Relaxed structures: ZrTi3Si3Ge

Biaxial strain was applied to ZrTi3Si3Ge in the (001) plane. Positive strain is tensile. Indices refer to the conventional cell of the ordered crystal (Pm). The atoms and the rest of the lattice relaxed, so that the only stress is the imposed one.

ZrTi3Si3Ge (Pm), -1.5% biaxial strain in the (001) plane, relaxed in PBEsol:
{"group": "Pm", "cell": {"a": 5.016, "b": 3.586, "c": 7.223, "beta": 109.88}, "sites": [["Ge", "1b", 0.8704, 0.5, 0.2793], ["Si", "1a", 0.5161, 0, 0.2039], ["Si", "1a", 0.5391, 0, 0.7154], ["Si", "1b", 0.866, 0.5, 0.8011], ["Ti", "1a", 0.9848, 0, 0.064], ["Ti", "1b", 0.4086, 0.5, 0.9295], ["Ti", "1b", 0.4193, 0.5, 0.4334], ["Zr", "1a", 0.9898, 0, 0.5735]]}

ZrTi3Si3Ge (Pm), -3% biaxial strain in the (001) plane, relaxed in PBEsol:
{"group": "Pm", "cell": {"a": 4.939, "b": 3.531, "c": 7.305, "beta": 109.21}, "sites": [["Ge", "1b", 0.8722, 0.5, 0.2786], ["Si", "1a", 0.5142, 0, 0.2046], ["Si", "1a", 0.5375, 0, 0.7163], ["Si", "1b", 0.8686, 0.5, 0.8008], ["Ti", "1a", 0.9821, 0, 0.061], ["Ti", "1b", 0.4104, 0.5, 0.9319], ["Ti", "1b", 0.4211, 0.5, 0.4359], ["Zr", "1a", 0.9879, 0, 0.5708]]}

ZrTi3Si3Ge (Pm), -4.5% biaxial strain in the (001) plane, relaxed in PBEsol:
{"group": "Pm", "cell": {"a": 4.863, "b": 3.476, "c": 7.398, "beta": 108.51}, "sites": [["Ge", "1b", 0.8745, 0.5, 0.2778], ["Si", "1a", 0.5119, 0, 0.2054], ["Si", "1a", 0.5356, 0, 0.7174], ["Si", "1b", 0.8715, 0.5, 0.8003], ["Ti", "1a", 0.9788, 0, 0.0576], ["Ti", "1b", 0.4129, 0.5, 0.9346], ["Ti", "1b", 0.4235, 0.5, 0.4389], ["Zr", "1a", 0.9854, 0, 0.5678]]}

ZrTi3Si3Ge (Pm), -4.5% biaxial strain in the (001) plane, other dimensions held, relaxed in PBEsol:
{"group": "Pm", "cell": {"a": 4.863, "b": 3.476, "c": 7.11, "beta": 109.68}, "sites": [["Ge", "1b", 0.8709, 0.5, 0.2781], ["Si", "1a", 0.5149, 0, 0.2044], ["Si", "1a", 0.5381, 0, 0.7162], ["Si", "1b", 0.8679, 0.5, 0.8013], ["Ti", "1a", 0.9842, 0, 0.0628], ["Ti", "1b", 0.4094, 0.5, 0.9308], ["Ti", "1b", 0.4195, 0.5, 0.4345], ["Zr", "1a", 0.9891, 0, 0.5718]]}
